Relaxed structures: PbSrPBr

In PbSrPBr, every P atom was replaced by N, As or Sb. Each began in the structure of PbSrPBr, and the atoms and the lattice relaxed within its symmetry.

PbSrPBr (R3m), relaxed in LDA (GPAW):
{"group": "R3m", "cell": {"a": 4.175, "c": 22.99}, "sites": [["Br", "3a", 0, 0, 0.7758], ["P", "3a", 0, 0, 0.2644], ["Pb", "3a", 0, 0, 0.9927], ["Sr", "3a", 0, 0, 0.5223]]}

PbSrNBr (R3m), relaxed in r2SCAN+rVV10 (VASP):
{"group": "R3m", "cell": {"a": 3.798, "c": 23.112}, "sites": [["Br", "3a", 0, 0, 0.2244], ["N", "3a", 0, 0, 0.7387], ["Pb", "3a", 0, 0, 0.0152], ["Sr", "3a", 0, 0, 0.4666]]}

PbSrNBr (R3m), relaxed in rev-vdW-DF2 (VASP):
{"group": "R3m", "cell": {"a": 3.814, "c": 23.016}, "sites": [["Br", "3a", 0, 0, 0.2249], ["N", "3a", 0, 0, 0.7391], ["Pb", "3a", 0, 0, 0.0145], ["Sr", "3a", 0, 0, 0.4663]]}

PbSrNBr (R3m), relaxed in LDA (GPAW):
{"group": "R3m", "cell": {"a": 3.729, "c": 22.57}, "sites": [["Br", "3a", 0, 0, 0.2258], ["N", "3a", 0, 0, 0.7384], ["Pb", "3a", 0, 0, 0.0141], ["Sr", "3a", 0, 0, 0.4666]]}

PbSrAsBr (R3m), relaxed in rev-vdW-DF2 (VASP):
{"group": "R3m", "cell": {"a": 4.359, "c": 23.567}, "sites": [["As", "3a", 0, 0, 0.2638], ["Br", "3a", 0, 0, 0.7772], ["Pb", "3a", 0, 0, 0.9934], ["Sr", "3a", 0, 0, 0.5208]]}

PbSrAsBr (R3m), relaxed in LDA (GPAW):
{"group": "R3m", "cell": {"a": 4.269, "c": 22.932}, "sites": [["As", "3a", 0, 0, 0.2645], ["Br", "3a", 0, 0, 0.776], ["Pb", "3a", 0, 0, 0.9944], ["Sr", "3a", 0, 0, 0.5203]]}

PbSrSbBr (R3m), relaxed in rev-vdW-DF2 (VASP):
{"group": "R3m", "cell": {"a": 4.567, "c": 23.662}, "sites": [["Br", "3a", 0, 0, 0.2223], ["Pb", "3a", 0, 0, 0.0024], ["Sb", "3a", 0, 0, 0.7348], ["Sr", "3a", 0, 0, 0.4853]]}

PbSrSbBr (R3m), relaxed in LDA (GPAW):
{"group": "R3m", "cell": {"a": 4.477, "c": 22.882}, "sites": [["Br", "3a", 0, 0, 0.2237], ["Pb", "3a", 0, 0, 0.0011], ["Sb", "3a", 0, 0, 0.734], ["Sr", "3a", 0, 0, 0.486]]}

PbSrAsBr (R3m), held on the lattice of PbSrPBr, relaxed in r2SCAN+rVV10 (VASP):
{"group": "R3m", "cell": {"a": 4.248, "c": 23.684}, "sites": [["As", "3a", 0, 0, 0.2644], ["Br", "3a", 0, 0, 0.7761], ["Pb", "3a", 0, 0, 0.9941], ["Sr", "3a", 0, 0, 0.5206]]}

PbSrAsBr (R3m), held on the lattice of PbSrPBr, relaxed in rev-vdW-DF2 (VASP):
{"group": "R3m", "cell": {"a": 4.261, "c": 23.563}, "sites": [["As", "3a", 0, 0, 0.264], ["Br", "3a", 0, 0, 0.7757], ["Pb", "3a", 0, 0, 0.9948], ["Sr", "3a", 0, 0, 0.5207]]}

PbSrAsBr (R3m), held on the lattice of PbSrPBr, relaxed in LDA (GPAW):
{"group": "R3m", "cell": {"a": 4.175, "c": 22.992}, "sites": [["As", "3a", 0, 0, 0.7353], ["Br", "3a", 0, 0, 0.2253], ["Pb", "3a", 0, 0, 0.0044], ["Sr", "3a", 0, 0, 0.4798]]}
